Relaxed structures: MgSiN2

Films of MgSiN2 with (11-20) faces were cut to different thicknesses. Each has the bulk's composition, and bare surfaces. Indices refer to the conventional cell of the ordered crystal (P3m1). The in-plane lattice was held at the bulk's, and all atoms relaxed.

MgSiN2 (P3m1), relaxed in PBE (VASP):
{"group": "P3m1", "cell": {"a": 3.108, "c": 5.299}, "sites": [["Mg", "1a", 0, 0, 0.4898], ["N", "1a", 0, 0, 0.9012], ["N", "1c", "2/3", "1/3", 0.3398], ["Si", "1c", "2/3", "1/3", 0.0292]]}

The (11-20) surface of MgSiN2 (P3m1), 4.7 Å film, relaxed in PBE (VASP):
12
Lattice="5.299 0 0 0 5.384 0 0 0 16.1084" pbc="T T F"
N 3.535 4.554 6.289
Mg 2.635 2.752 6.453
N 0.588 2.747 6.662
Si 5.079 4.245 6.742
N 0.498 0.007 8.054
Mg 2.737 0.013 8.054
Si 5.2 1.829 8.054
N 3.498 1.86 8.054
N 0.588 2.747 9.446
Si 5.079 4.245 9.366
Mg 2.635 2.752 9.655
N 3.535 4.554 9.82

The (11-20) surface of MgSiN2 (P3m1), 6.2 Å film, relaxed in PBE (VASP):
16
Lattice="5.299 0 0 0 5.384 0 0 0 17.6627" pbc="T T F"
N 3.556 4.527 6.229
Mg 2.646 2.756 6.441
N 0.636 2.798 6.806
Si 5.059 4.267 6.82
Mg 2.699 5.364 7.946
N 0.49 0.008 8.019
N 3.486 1.825 8.007
Si 5.167 1.786 7.998
N 0.49 2.7 9.644
Mg 2.699 2.672 9.717
N 3.486 4.517 9.656
Si 5.167 4.478 9.664
Si 5.059 1.575 10.843
N 0.636 0.106 10.856
Mg 2.646 0.064 11.222
N 3.556 1.835 11.433

The (11-20) surface of MgSiN2 (P3m1), 7.8 Å film, relaxed in PBE (VASP):
20
Lattice="5.299 0 0 0 5.384 0 0 0 19.2169" pbc="T T F"
N 3.59 4.539 6.202
Mg 2.659 2.768 6.387
N 0.661 2.806 6.829
Si 5.071 4.257 6.836
N 3.485 1.818 7.924
Mg 2.703 5.37 7.907
Si 5.16 1.811 8.047
N 0.489 0.007 8.1
N 0.444 2.643 9.608
Mg 2.681 2.643 9.608
N 3.456 4.511 9.608
Si 5.13 4.469 9.608
N 0.489 0.007 11.117
Si 5.16 1.811 11.17
N 3.485 1.818 11.293
Mg 2.703 5.37 11.31
N 0.661 2.806 12.388
Si 5.071 4.257 12.381
Mg 2.659 2.768 12.829
N 3.59 4.539 13.015

The (11-20) surface of MgSiN2 (P3m1), 9.3 Å film, relaxed in PBE (VASP):
24
Lattice="5.299 0 0 0 5.384 0 0 0 20.7711" pbc="T T F"
N 3.623 4.537 6.177
Mg 2.681 2.778 6.381
N 0.696 2.827 6.893
Si 5.082 4.269 6.866
N 3.504 1.813 7.907
Mg 2.7 5.373 7.863
N 0.497 0.021 8.115
Si 5.172 1.804 8.064
N 3.438 4.49 9.53
Mg 2.666 2.641 9.565
Si 5.102 4.476 9.644
N 0.45 2.66 9.677
Si 5.102 1.784 11.128
N 0.45 5.352 11.094
N 3.438 1.798 11.241
Mg 2.666 5.333 11.206
N 0.497 2.713 12.656
Si 5.172 4.496 12.707
Mg 2.7 2.681 12.908
N 3.504 4.505 12.864
N 0.696 0.135 13.878
Si 5.082 1.577 13.905
Mg 2.681 0.086 14.39
N 3.623 1.846 14.594
